Relaxed structures: CaO

In CaO, a fraction x of the O atoms was replaced by Se. Every composition used one cell of 8 atoms with 4 of these sites, and the atoms and the lattice relaxed.

CaO (Fm-3m), relaxed in LAK (VASP):
{"group": "Fm-3m", "cell": {"a": 4.837}, "sites": [["Ca", "4a", 0, 0, 0], ["O", "4b", 0, 0, 0.5]]}

Ca4SeO3 (Pm-3m), unstable to distortion according to a learned potential, relaxed in LDA (Quantum ESPRESSO):
{"group": "Pm-3m", "cell": {"a": 5.081}, "sites": [["Ca", "1a", 0, 0, 0], ["Ca", "3c", 0, 0.5, 0.5], ["O", "3d", 0, 0, 0.5], ["Se", "1b", 0.5, 0.5, 0.5]]}

Ca2SeO (P4/mmm), relaxed in PBEsol (VASP):
{"group": "P4/mmm", "cell": {"a": 3.852, "c": 5.458}, "sites": [["Ca", "1a", 0, 0, 0], ["Ca", "1d", 0.5, 0.5, 0.5], ["O", "1c", 0.5, 0.5, 0], ["Se", "1b", 0, 0, 0.5]]}

Ca2SeO (P4/mmm), relaxed in LDA (Quantum ESPRESSO):
{"group": "P4/mmm", "cell": {"a": 3.795, "c": 5.379}, "sites": [["Ca", "1a", 0, 0, 0], ["Ca", "1d", 0.5, 0.5, 0.5], ["O", "1c", 0.5, 0.5, 0], ["Se", "1b", 0, 0, 0.5]]}

Ca4Se3O (Pm-3m), unstable to distortion according to a learned potential, relaxed in LDA (Quantum ESPRESSO):
{"group": "Pm-3m", "cell": {"a": 5.602}, "sites": [["Ca", "1b", 0.5, 0.5, 0.5], ["Ca", "3d", 0, 0, 0.5], ["O", "1a", 0, 0, 0], ["Se", "3c", 0, 0.5, 0.5]]}

CaSe (Fm-3m), relaxed in LAK (VASP):
{"group": "Fm-3m", "cell": {"a": 5.986}, "sites": [["Ca", "4a", 0, 0, 0], ["Se", "4b", 0, 0, 0.5]]}
